Magnetic moments of EuSb2S4 (Pnma)

The starting structure is Materials Project mp-1194437.

VASP relaxed the atoms and the lattice in PBE+U, with PBE PAW potentials (S, Sb, Eu), a 520 eV cutoff, Gaussian smearing of 0.05 eV, U = 6 eV on Eu f and 2×6×2 k-points along the computed cell's own vectors. The spins are collinear and spin–orbit coupling is left out, so no moment has an orbital part. An atom's moment is the part within a sphere round it, so the atoms' moments needn't add up to the cell's. In a test, a search of spin orders like the one below ended with antiparallel spins for three in four known antiferromagnets, and with parallel ones for seven in eight ferromagnets.

Computing times, on virtual CPUs of a shared server
Method | k-points | Work | Runs | Total CPU time
PBE+U (VASP) | 2×6×2 | 1 cell of 28 atoms, relaxed | 6 | 22 h
A total includes any relaxation, mostly from another method's geometry, and further runs for band edges, spin states, other properties or references, whose cells and meshes can differ.

The PBE+U formation energy is against the pure elements, each relaxed by the same method. It includes the fitted corrections of Wang et al. (2021) that the Materials Project uses: −0.503 eV for each S. In a test on known compounds, such values lay typically 0.05 eV per atom from measured enthalpies, and over 0.18 in one case of ten. It doesn't show whether the crystal is stable against other compounds.

Net spin moment of the 28-atom cell: PBE+U gives 28.00 μB
Formation energy: PBE+U gives −1.050 eV/atom
Volume: PBE+U gives 24.66 Å³ per atom

In PBE+U the state given has parallel spins, and a gap at the computed k-points. Its spins started with sizes of 7 μB on Eu. The crystal was first relaxed from a start with parallel spins, and two other patterns of signs were then tried at that geometry. The first state is the one given. The nearest other had antiparallel spins that cancel, and lay within 1 meV per atom of Eu of it, above or below. So small a difference leaves the true order open. The relaxation kept the symmetry of the atoms and their starting spins. Any distortions of under 0.02 Å were then averaged out.

The crystal is orthorhombic (Pnma). Its 28-atom cell in extended XYZ format, in Å:
28
Lattice="11.6335 0 0 0 4.0692 0 0 0 14.5851" pbc="T T T"
S 9.458 1.017 7.068
S 3.641 1.017 0.224
S 2.176 3.052 7.517
S 7.993 3.052 14.361
S 8.794 1.017 2.773
S 2.977 1.017 4.519
S 2.84 3.052 11.812
S 8.656 3.052 10.066
S 6.374 1.017 5.977
S 0.557 1.017 1.316
S 5.26 3.052 8.608
S 11.076 3.052 13.269
S 5.905 1.017 11.582
S 0.089 1.017 10.295
S 5.728 3.052 3.003
S 11.545 3.052 4.29
Sb 6.608 1.017 1.575
Sb 0.791 1.017 5.717
Sb 5.025 3.052 13.01
Sb 10.842 3.052 8.868
Sb 7.232 1.017 8.414
Sb 1.416 1.017 13.463
Sb 4.401 3.052 6.171
Sb 10.218 3.052 1.122
Eu 9.013 1.017 12.247
Eu 3.196 1.017 9.63
Eu 2.621 3.052 2.338
Eu 8.438 3.052 4.955

Spin moments in μB, in the same order of atoms:
PBE+U: −0.02 −0.02 −0.02 −0.02 −0.02 −0.02 −0.02 −0.02 −0.01 −0.01 −0.01 −0.01 −0.01 −0.01 −0.01 −0.01 0.00 0.00 0.00 0.00 0.00 0.00 0.00 0.00 6.72 6.72 6.72 6.72